Relaxed structures: ScMoN3

Biaxial strain was applied to ScMoN3 in the (100) plane. Positive strain is tensile. Indices refer to the conventional cell of the ordered crystal (Ama2). The atoms and the rest of the lattice relaxed, so that the only stress is the imposed one.

ScMoN3 (Ama2), relaxed in r2SCAN+rVV10 (our DFT code):
{"group": "Ama2", "cell": {"a": 3.581, "b": 14.311, "c": 5.061}, "sites": [["Mo", "4b", 0.25, 0.092, 0.4466], ["N", "4b", 0.25, 0.1116, 0.7925], ["N", "4b", 0.25, 0.2057, 0.2725], ["N", "4b", 0.25, 0.442, 0.8274], ["Sc", "4b", 0.25, 0.3308, 0.5018]]}

ScMoN3 (Ama2), relaxed in rMS-RPBEl (VASP):
{"group": "Ama2", "cell": {"a": 3.599, "b": 14.498, "c": 5.139}, "sites": [["Mo", "4b", 0.25, 0.0922, 0.4468], ["N", "4b", 0.25, 0.1129, 0.7886], ["N", "4b", 0.25, 0.2048, 0.2738], ["N", "4b", 0.25, 0.4423, 0.8274], ["Sc", "4b", 0.25, 0.3307, 0.5042]]}

ScMoN3 (Ama2), relaxed in optB88-vdW (CP2K):
{"group": "Ama2", "cell": {"a": 3.597, "b": 14.397, "c": 5.1}, "sites": [["Mo", "4b", 0.25, 0.0924, 0.447], ["N", "4b", 0.25, 0.1115, 0.7948], ["N", "4b", 0.25, 0.2064, 0.2728], ["N", "4b", 0.25, 0.4422, 0.8256], ["Sc", "4b", 0.25, 0.3316, 0.5006]]}

ScMoN3 (Ama2), +1.5% biaxial strain in the (100) plane, relaxed in HSE06 (our DFT code):
{"group": "Ama2", "cell": {"a": 3.54, "b": 14.501, "c": 5.147}, "sites": [["Mo", "4b", 0.25, 0.093, 0.4478], ["N", "4b", 0.25, 0.1157, 0.784], ["N", "4b", 0.25, 0.2043, 0.2744], ["N", "4b", 0.25, 0.4417, 0.83], ["Sc", "4b", 0.25, 0.3287, 0.5046]]}

ScMoN3 (Ama2), +1.5% biaxial strain in the (100) plane, relaxed in PBEsol (our DFT code):
{"group": "Ama2", "cell": {"a": 3.53, "b": 14.473, "c": 5.125}, "sites": [["Mo", "4b", 0.25, 0.0928, 0.4476], ["N", "4b", 0.25, 0.1149, 0.7901], ["N", "4b", 0.25, 0.2051, 0.2739], ["N", "4b", 0.25, 0.4424, 0.8261], ["Sc", "4b", 0.25, 0.3291, 0.5031]]}

ScMoN3 (Ama2), +1.5% biaxial strain in the (100) plane, relaxed in r2SCAN (our DFT code):
{"group": "Ama2", "cell": {"a": 3.541, "b": 14.598, "c": 5.156}, "sites": [["Mo", "4b", 0.25, 0.4065, 0.0523], ["N", "4b", 0.25, 0.0589, 0.6729], ["N", "4b", 0.25, 0.295, 0.2246], ["N", "4b", 0.25, 0.3847, 0.7128], ["Sc", "4b", 0.25, 0.171, 0.9966]]}

ScMoN3 (Ama2), +1.5% biaxial strain in the (100) plane, relaxed in r2SCAN+rVV10 (our DFT code):
{"group": "Ama2", "cell": {"a": 3.54, "b": 14.526, "c": 5.137}, "sites": [["Mo", "4b", 0.25, 0.0932, 0.4476], ["N", "4b", 0.25, 0.1143, 0.7888], ["N", "4b", 0.25, 0.2052, 0.275], ["N", "4b", 0.25, 0.4414, 0.8261], ["Sc", "4b", 0.25, 0.3295, 0.5032]]}

ScMoN3 (Ama2), +1.5% biaxial strain in the (100) plane, relaxed in rMS-RPBEl (VASP):
{"group": "Ama2", "cell": {"a": 3.558, "b": 14.718, "c": 5.216}, "sites": [["Mo", "4b", 0.25, 0.4065, 0.0521], ["N", "4b", 0.25, 0.0586, 0.6734], ["N", "4b", 0.25, 0.2955, 0.2239], ["N", "4b", 0.25, 0.3846, 0.715], ["Sc", "4b", 0.25, 0.1707, 0.9948]]}

ScMoN3 (Ama2), +3% biaxial strain in the (100) plane, relaxed in HSE06 (our DFT code):
{"group": "Ama2", "cell": {"a": 3.499, "b": 14.715, "c": 5.223}, "sites": [["Mo", "4b", 0.25, 0.4053, 0.0511], ["N", "4b", 0.25, 0.0597, 0.6707], ["N", "4b", 0.25, 0.2957, 0.2235], ["N", "4b", 0.25, 0.3818, 0.7194], ["Sc", "4b", 0.25, 0.1726, 0.9945]]}

ScMoN3 (Ama2), +3% biaxial strain in the (100) plane, relaxed in PBEsol (our DFT code):
{"group": "Ama2", "cell": {"a": 3.489, "b": 14.687, "c": 5.201}, "sites": [["Mo", "4b", 0.25, 0.0944, 0.4488], ["N", "4b", 0.25, 0.1177, 0.7865], ["N", "4b", 0.25, 0.2049, 0.2763], ["N", "4b", 0.25, 0.4411, 0.8248], ["Sc", "4b", 0.25, 0.3278, 0.5044]]}

ScMoN3 (Ama2), +3% biaxial strain in the (100) plane, relaxed in r2SCAN (our DFT code):
{"group": "Ama2", "cell": {"a": 3.497, "b": 14.813, "c": 5.233}, "sites": [["Mo", "4b", 0.25, 0.0956, 0.4489], ["N", "4b", 0.25, 0.1179, 0.784], ["N", "4b", 0.25, 0.2052, 0.2778], ["N", "4b", 0.25, 0.4393, 0.8254], ["Sc", "4b", 0.25, 0.328, 0.5047]]}

ScMoN3 (Ama2), +3% biaxial strain in the (100) plane, relaxed in r2SCAN+rVV10 (our DFT code):
{"group": "Ama2", "cell": {"a": 3.497, "b": 14.741, "c": 5.213}, "sites": [["Mo", "4b", 0.25, 0.0949, 0.4488], ["N", "4b", 0.25, 0.1167, 0.7855], ["N", "4b", 0.25, 0.2052, 0.2776], ["N", "4b", 0.25, 0.44, 0.8246], ["Sc", "4b", 0.25, 0.3285, 0.5043]]}

ScMoN3 (Ama2), +3% biaxial strain in the (100) plane, relaxed in rMS-RPBEl (VASP):
{"group": "Ama2", "cell": {"a": 3.514, "b": 14.936, "c": 5.293}, "sites": [["Mo", "4b", 0.25, 0.0958, 0.449], ["N", "4b", 0.25, 0.1181, 0.7817], ["N", "4b", 0.25, 0.2049, 0.2786], ["N", "4b", 0.25, 0.4392, 0.8247], ["Sc", "4b", 0.25, 0.3284, 0.5069]]}

ScMoN3 (Ama2), +4.5% biaxial strain in the (100) plane, relaxed in HSE06 (our DFT code):
{"group": "Ama2", "cell": {"a": 3.453, "b": 14.93, "c": 5.299}, "sites": [["Mo", "4b", 0.25, 0.0977, 0.4501], ["N", "4b", 0.25, 0.121, 0.7779], ["N", "4b", 0.25, 0.2053, 0.2791], ["N", "4b", 0.25, 0.4373, 0.8267], ["Sc", "4b", 0.25, 0.3266, 0.507]]}

ScMoN3 (Ama2), +4.5% biaxial strain in the (100) plane, relaxed in PBEsol (our DFT code):
{"group": "Ama2", "cell": {"a": 3.443, "b": 14.9, "c": 5.277}, "sites": [["Mo", "4b", 0.25, 0.097, 0.45], ["N", "4b", 0.25, 0.1206, 0.7835], ["N", "4b", 0.25, 0.2056, 0.2788], ["N", "4b", 0.25, 0.4385, 0.8226], ["Sc", "4b", 0.25, 0.3269, 0.5058]]}

ScMoN3 (Ama2), +4.5% biaxial strain in the (100) plane, relaxed in r2SCAN (our DFT code):
{"group": "Ama2", "cell": {"a": 3.45, "b": 15.029, "c": 5.309}, "sites": [["Mo", "4b", 0.25, 0.4013, 0.0499], ["N", "4b", 0.25, 0.0635, 0.6767], ["N", "4b", 0.25, 0.2938, 0.2197], ["N", "4b", 0.25, 0.3792, 0.7185], ["Sc", "4b", 0.25, 0.1727, 0.9944]]}

ScMoN3 (Ama2), +4.5% biaxial strain in the (100) plane, relaxed in r2SCAN+rVV10 (our DFT code):
{"group": "Ama2", "cell": {"a": 3.451, "b": 14.956, "c": 5.288}, "sites": [["Mo", "4b", 0.25, 0.4023, 0.05], ["N", "4b", 0.25, 0.0625, 0.6775], ["N", "4b", 0.25, 0.294, 0.2199], ["N", "4b", 0.25, 0.3805, 0.7172], ["Sc", "4b", 0.25, 0.1723, 0.9945]]}

ScMoN3 (Ama2), +4.5% biaxial strain in the (100) plane, relaxed in rMS-RPBEl (VASP):
{"group": "Ama2", "cell": {"a": 3.466, "b": 15.153, "c": 5.37}, "sites": [["Mo", "4b", 0.25, 0.4007, 0.0499], ["N", "4b", 0.25, 0.064, 0.6775], ["N", "4b", 0.25, 0.2937, 0.2191], ["N", "4b", 0.25, 0.379, 0.7208], ["Sc", "4b", 0.25, 0.1722, 0.9919]]}

ScMoN3 (Ama2), +4.5% biaxial strain in the (100) plane, relaxed in optB88-vdW (CP2K):
{"group": "Ama2", "cell": {"a": 3.465, "b": 15.044, "c": 5.329}, "sites": [["Mo", "4b", 0.25, 0.0982, 0.4505], ["N", "4b", 0.25, 0.1197, 0.7848], ["N", "4b", 0.25, 0.2069, 0.2803], ["N", "4b", 0.25, 0.4371, 0.82], ["Sc", "4b", 0.25, 0.3281, 0.5052]]}

ScMoN3 (Ama2), +4.5% biaxial strain in the (100) plane, other dimensions held, relaxed in HSE06 (our DFT code):
{"group": "Ama2", "cell": {"a": 3.579, "b": 14.93, "c": 5.299}, "sites": [["Mo", "4b", 0.25, 0.095, 0.4485], ["N", "4b", 0.25, 0.1223, 0.7728], ["N", "4b", 0.25, 0.2032, 0.2731], ["N", "4b", 0.25, 0.4395, 0.8397], ["Sc", "4b", 0.25, 0.3241, 0.5067]]}

ScMoN3 (Ama2), +4.5% biaxial strain in the (100) plane, other dimensions held, relaxed in PBEsol (our DFT code):
{"group": "Ama2", "cell": {"a": 3.569, "b": 14.9, "c": 5.277}, "sites": [["Mo", "4b", 0.25, 0.0947, 0.4485], ["N", "4b", 0.25, 0.1226, 0.779], ["N", "4b", 0.25, 0.2035, 0.2724], ["N", "4b", 0.25, 0.4409, 0.8382], ["Sc", "4b", 0.25, 0.3242, 0.5027]]}

ScMoN3 (Ama2), +4.5% biaxial strain in the (100) plane, other dimensions held, relaxed in r2SCAN (our DFT code):
{"group": "Ama2", "cell": {"a": 3.582, "b": 15.029, "c": 5.309}, "sites": [["Mo", "4b", 0.25, 0.4037, 0.0516], ["N", "4b", 0.25, 0.062, 0.6645], ["N", "4b", 0.25, 0.2956, 0.2253], ["N", "4b", 0.25, 0.3779, 0.7233], ["Sc", "4b", 0.25, 0.1749, 0.9944]]}

ScMoN3 (Ama2), +4.5% biaxial strain in the (100) plane, other dimensions held, relaxed in r2SCAN+rVV10 (our DFT code):
{"group": "Ama2", "cell": {"a": 3.581, "b": 14.956, "c": 5.288}, "sites": [["Mo", "4b", 0.25, 0.4045, 0.0518], ["N", "4b", 0.25, 0.0612, 0.6661], ["N", "4b", 0.25, 0.2957, 0.2249], ["N", "4b", 0.25, 0.3793, 0.7215], ["Sc", "4b", 0.25, 0.1739, 0.9948]]}

ScMoN3 (Ama2), +4.5% biaxial strain in the (100) plane, other dimensions held, relaxed in rMS-RPBEl (VASP):
{"group": "Ama2", "cell": {"a": 3.598, "b": 15.153, "c": 5.37}, "sites": [["Mo", "4b", 0.25, 0.4031, 0.0517], ["N", "4b", 0.25, 0.0628, 0.6667], ["N", "4b", 0.25, 0.2956, 0.2244], ["N", "4b", 0.25, 0.3777, 0.7257], ["Sc", "4b", 0.25, 0.1743, 0.9907]]}
